Hexagonal Mo2Al from first principles

Mo2Al was built from Nb2Al (P63/mmc) by replacing Nb by Mo.

Method
We optimised the atoms and lattice with plane-wave r2SCAN in our DFT code, keeping the symmetry. For comparison we relaxed it with the hybrid HSE06 (our DFT code).

Computing times, on virtual CPUs of a shared AMD EPYC server
Method | k-points | One run
r2SCAN (our DFT code) | 9×9×7 | 26 s on 1 CPU
TPSS (VASP) | 9×9×7 | not given
HSE06 (our DFT code) | 7×7×6 | 53 s on 2 CPUs
One run is the wall time to compute the 6-atom cell from scratch, at fixed geometry with those k-points, plus any analysis of its bands, orbitals and charges, which differs between methods.

A machine-learned potential finds that this structure, once disturbed, distorts and gains at least 95 meV per atom. The plasma energy is the unscreened one, from the bands' slopes on the Fermi surface, which was sampled on a fine grid of its own, and not on the k-mesh. It is not the plasmon's energy, which is shifted by transitions between bands. Among metals that have been measured, Drude fits to optical data mostly come within 10% of such values for simple and noble metals. They are up to about 40% lower for transition metals and their compounds, and lower still for strongly correlated ones. The mean over directions is a root mean square. The product ρλ of resistivity and mean free path follows from the Fermi surface alone, which was sampled on a fine grid of its own, and not on the k-mesh. It assumes one mean free path λ for all electrons, and gives neither ρ nor λ by itself. The smaller it is, the less resistivity a thin film's or wire's surfaces add. As a guide to real films it is rough: among metals that have been measured, fits to resistivity against thickness match it for some, and are larger for most, at times tenfold. The mean over directions is a harmonic one. HSE06 tends to make a metal's bands too wide and its moments too large, so a GGA is often nearer to measurement.

Structure
The crystal is hexagonal (P63/mmc). Its primitive cell in POSCAR format:
Mo2Al
1.0
4.5087 0 0
-2.2544 3.9047 0
0 0 5.1956
Al Mo
2 4
Direct
0.3333 0.6667 0.75
0.6667 0.3333 0.25
0 0 0
0 0 0.5
0.3333 0.6667 0.25
0.6667 0.3333 0.75

Properties
Method | Formation energy (eV/atom) | Volume per atom (Å³) | Drude plasma energy (mean over directions), in eV | Resistivity times mean free path, ρλ (mean over directions), in 10⁻¹⁶ Ω m²
r2SCAN | 0.041 | 15.24 | 5.00 | 9.2
HSE06 | 0.083 | 15.05 | n/a | n/a

It has no band gap in r2SCAN, and the states at the Fermi level are mainly Mo d. It has none in HSE06 either.

Stability
At 0 K, PBEsol in our DFT code finds it unstable, with imaginary vibration at the zone centre (down to 87i cm⁻¹). In r2SCAN it is unstable against its elements.